Orthorhombic NbTiSiGe from first principles

NbTiSiGe was derived from ZrTiSiGe (Pmm2; itself made from TiSi by substitution) by replacing Zr by Nb.

Structure relaxed by PBE in the program VASP. Relaxed separately: the machine-learned potential PET-OMAD-S.

Computing times, on virtual CPUs of a shared server
Method | k-points | One run
PBE (VASP) | 10×10×8 | 2.4 min on 1 CPU
PET-OMAD-S | n/a | 1.6 s on 1 CPU
One run is the wall time to compute the 4-atom cell from scratch, at fixed geometry with those k-points, plus any analysis of its bands, orbitals and charges, which differs between methods.

A machine-learned potential finds that this structure, once disturbed, distorts and gains at least 23 meV per atom. The density of states is a broadened average over interpolated bands, and can be 20% or more from the value at the Fermi level itself. The Fermi velocity is from interpolated bands, which at times puts it 10 to 20% too low.

Property | PBE | PET-OMAD-S
Formation energy (eV/atom) | −0.369 | −0.451
Volume per atom (Å³) | 15.99 | 15.48
Bulk modulus (GPa) | n/a | 145
Density of states at E_F (states/eV per atom) | 0.61 | n/a
Highest phonon at Γ (cm⁻¹) | n/a | 376
Mean Fermi velocity (10⁵ m/s) | 4.6 | n/a

It has no band gap in PBE, and the states at the Fermi level are mainly Ti d and Nb d.

At 0 K, local-orbital PBEsol in the program CP2K finds it unstable, with imaginary vibration at the zone centre (down to 31i cm⁻¹).

The crystal is orthorhombic, Pmmm (No. 47), with a = 3.637 Å, b = 3.805 Å, c = 4.622 Å. Its sites are Si 1f (1/2, 1/2, 0); Ti 1a (0, 0, 0); Ge 1g (0, 1/2, 1/2); Nb 1d (1/2, 0, 1/2).